Relaxed structures: TaNbC

One point defect at a time was put into TaNbC: C vacancy (next to 4 Nb and 2 Ta); Nb vacancy; Ta vacancy. The perfect cell has 24 atoms. Its lattice was held, and the atoms relaxed.

TaNbC (P2/m), relaxed in LDA (VASP):
{"group": "P2/m", "cell": {"a": 4.91, "b": 3.09, "c": 5.349, "beta": 90.11}, "sites": [["C", "1a", 0, 0, 0], ["C", "1f", 0, 0.5, 0.5], ["Nb", "2n", 0.2524, 0.5, 0.1667], ["Ta", "2m", 0.2513, 0, 0.6673]]}

A neutral C vacancy (next to 4 Nb and 2 Ta) in TaNbC (P2/m), 24-atom cell, relaxed in LDA (VASP):
{"group": "C2/m", "cell": {"a": 9.821, "b": 12.361, "c": 7.255, "beta": 132.49}, "sites": [["C", "2b", 0, 0.5, 0], ["C", "4g", 0, 0.2482, 0], ["C", "8j", 0.2499, 0.3751, 0.5002], ["Nb", "8j", 0.0434, 0.3748, 0.8359], ["Nb", "8j", 0.0451, 0.1251, 0.8319], ["Ta", "4i", 0.197, 0.5, 0.6573], ["Ta", "4i", 0.2074, 0, 0.6629], ["Ta", "8j", 0.2095, 0.2513, 0.6688]]}

A neutral Nb vacancy in TaNbC (P2/m), 24-atom cell, relaxed in LDA (VASP):
23
Lattice="-4.9053 0 -5.3449 4.9153 0 -5.3541 4.9103 -6.1806 -0.0046" pbc="T T T"
Nb 1.247 -1.494 -9.838
Ta 3.735 -6.137 -8.96
Ta 3.735 -3.134 -8.96
C 4.869 -4.635 -7.959
C 0.016 -1.539 -8.035
Ta 6.142 -6.15 -7.158
Ta 1.219 -3.081 -7.107
Nb 3.642 -1.579 -6.26
Nb -1.268 -1.512 -6.255
Nb 3.646 -4.635 -6.179
C -0.014 -3.053 -5.375
C 4.934 -3.078 -5.354
C 4.896 -0.038 -5.38
C 0.024 -0.013 -5.349
Nb 6.156 -4.635 -4.458
Nb 1.242 -1.596 -4.488
Ta 3.697 -3.078 -3.553
Ta -1.213 -0.012 -3.548
C 4.93 -4.635 -2.661
C 0.011 -1.551 -2.686
Ta 1.227 -3.121 -1.804
Ta 1.214 -0.009 -1.757
Nb 3.713 -4.635 -0.863

A neutral Ta vacancy in TaNbC (P2/m), 24-atom cell, relaxed in LDA (VASP):
23
Lattice="-4.9053 0 -5.3449 4.9153 0 -5.3541 4.9103 -6.1806 -0.0046" pbc="T T T"
Nb 1.244 -1.55 -9.832
Ta 3.694 -3.062 -8.895
Ta -1.229 0 -8.926
C 4.9 -4.629 -8.025
C -0.01 -1.551 -8.021
Ta 1.247 0 -7.176
Ta 1.276 -3.05 -7.111
Nb 3.697 -1.556 -6.279
Nb 3.676 -4.667 -6.217
Nb -1.234 -1.513 -6.213
C 0.061 0 -5.421
C -0.005 -3.089 -5.336
C 4.906 -3.092 -5.341
Nb 1.239 -4.631 -4.483
Nb 6.106 -4.675 -4.422
Nb 1.195 -1.506 -4.417
Ta 3.689 -3.119 -3.546
C 4.936 -4.582 -2.654
C 0.026 -1.599 -2.649
Ta 1.271 -3.13 -1.762
Ta 1.181 0 -1.828
Nb 3.692 -4.624 -0.929
C -0.02 0 -0.027
